Crystal record: PbCdSSe (Amm2)

PbCdSSe was built from PbSnSSe (Amm2; itself made from PbS by substitution) by replacing Sn by Cd.

We optimised the atoms and lattice with plane-wave rev-vdW-DF2 in VASP, keeping the symmetry.

Computing times, on virtual CPUs of a shared server
Method | k-points | One run
rev-vdW-DF2 (VASP) | 8×9×9 | 2.3 min on 8 CPUs
r2SCAN+rVV10 (VASP) | 8×9×9 | 7.2 min on 4 CPUs
HSE06 (VASP) | 5×5×5 | 6.1 min on 16 CPUs
One run is the wall time to compute the 4-atom cell from scratch, at fixed geometry with those k-points, plus any analysis of its bands, orbitals and charges, which differs between methods.

A machine-learned potential finds that this structure, once disturbed, distorts and gains at least 136 meV per atom. The density of states is a broadened average over interpolated bands, and can be 20% or more from the value at the Fermi level itself. The formation energy's elemental references include the S8 molecule.

The crystal is orthorhombic, Amm2 (No. 38), with a = 4.309 Å, b = 4.014 Å, c = 11.643 Å. Its sites are S 2a (0, 0, 0.3745); Se 2b (1/2, 0, 0.6316); Cd 2b (1/2, 0, 0.8617); Pb 2a (0, 0, 0.1322).

Property | rev-vdW-DF2
Formation energy (eV/atom) | −0.398
Volume per atom (Å³) | 25.17
Density of states at E_F (states/eV per atom) | 0.12

It has no band gap in rev-vdW-DF2, and the states at the Fermi level are mainly Se p and Cd s.